Relaxed structures: Mg2Zn4Se4STe

In Mg2Zn4Se4STe, every Mg atom was replaced by Be or Cd. Each began in the structure of Mg2Zn4Se4STe, and the atoms and the lattice relaxed within its symmetry.

Be2Zn4Se4STe (P1), relaxed in PBEsol:
12
Lattice="6.6932 -0.0135 0.0026 -3.3583 5.8132 -0.0077 0.0024 -0.007 6.4097" pbc="T T T"
Te 0.014 3.871 2.245
Se 3.316 5.772 2.222
Se 3.323 1.958 2.443
Zn 2.139 0.051 3.255
Zn 5.564 1.812 3.254
Zn 2.306 3.921 3.368
Se -0.977 1.899 5.672
S 2.185 3.993 5.685
Se -1.207 5.694 5.668
Be 0.097 3.869 6.241
Zn 3.313 1.986 6.407
Be 3.291 5.714 6.386

Cd2Zn4Se4STe (P1), relaxed in PBEsol:
12
Lattice="7.1151 0.0079 -0.0032 -3.5507 6.1448 0.008 -0.003 0.0068 6.7112" pbc="T T T"
Cd 3.535 6.087 0.029
Se 3.545 2.077 2.463
Te 0.024 4.101 2.629
Se 3.551 6.133 2.659
Zn 2.328 0.148 3.366
Zn 5.823 1.956 3.366
Zn 2.515 4.061 3.48
Se 2.41 0.159 5.808
Se 5.779 2.029 5.808
S 2.486 3.998 5.807
Cd 0.08 4.101 6.558
Zn 3.519 2.132 6.706

Cd2Zn4Se4STe (P1), held on the lattice of Mg2Zn4Se4STe, relaxed in r2SCAN:
12
Lattice="7.1122 0.0088 -0.0022 -3.5485 6.137 0.0063 -0.002 0.0056 6.6706" pbc="T T T"
Cd 3.533 6.08 0.031
Se 3.547 2.074 2.449
Te 0.026 4.095 2.614
Se 3.553 6.127 2.654
Zn 2.329 0.149 3.344
Zn 5.821 1.955 3.344
Zn 2.517 4.055 3.452
Se 2.408 0.166 5.775
Se 5.77 2.023 5.776
S 2.491 3.987 5.77
Cd 0.08 4.095 6.503
Zn 3.519 2.127 6.669

Cd2Zn4Se4STe (P1), held on the lattice of Mg2Zn4Se4STe, relaxed in PBEsol:
12
Lattice="7.0801 0.0094 -0.0024 -3.5319 6.1094 0.0072 -0.0022 0.0065 6.6293" pbc="T T T"
Cd 3.519 6.053 0.026
Se 3.53 2.066 2.437
Te 0.025 4.077 2.6
Se 3.536 6.099 2.633
Zn 2.317 0.147 3.32
Zn 5.796 1.946 3.32
Zn 2.504 4.039 3.432
Se 2.398 0.161 5.742
Se 5.749 2.018 5.743
S 2.476 3.975 5.74
Cd 0.082 4.077 6.468
Zn 3.502 2.121 6.627
